Tetragonal ReMnAl2Ge2 from first principles

This crystal was modelled from ReMnAl2Sn2 (P-4m2; itself made from MnAlGe by substitution) by replacing Sn by Ge.

PBEsol: plane-wave DFT (VASP), gave the structure
PET-OMat-S: machine-learned potential, relaxed for itself

Computing times, on virtual CPUs of a shared server
Method | k-points | One run
PBEsol (VASP) | 9×9×7 | 2.6 min on 4 CPUs
PET-OMat-S | n/a | under 1 s on 1 CPU
One run is the wall time to compute the 6-atom cell from scratch, at fixed geometry with those k-points, plus any analysis of its bands, orbitals and charges, which differs between methods.

The density of states is a broadened average over interpolated bands, and can be 20% or more from the value at the Fermi level itself. The formation energy's elemental references include antiferromagnetic fcc Mn. Bulk ReMnAl2Ge2 was computed with parallel spins. At its relaxed geometry under PBEsol, one antiparallel start ends within 15 meV per magnetic atom, so the true order is left open.

{"space_group": "P-4m2 (No. 115)", "abc_angstrom": [4.017, 4.017, 5.804], "angles": [90, 90, 90], "sites": [["Al", "2g", 0.5, 0, 0.2905], ["Mn", "1a", 0, 0, 0], ["Ge", "2g", 0, 0.5, 0.2766], ["Re", "1b", 0.5, 0.5, 0]]}

At 0 K, PET-OMat-S finds no imaginary vibration in a supercell of 48 atoms.

Property | Method and value
Formation energy (eV/atom) | PBEsol gives −0.123, PET-OMat-S gives −0.122
Spin moment per atom (μB) | PBEsol gives 0.45
Volume per atom (Å³) | PBEsol gives 15.61, PET-OMat-S gives 15.98
Bulk modulus (GPa) | PET-OMat-S gives 120
Density of states at E_F (states/eV per atom) | PBEsol gives 0.38

It has no band gap in PBEsol, and the states at the Fermi level are mainly Mn d and Re d.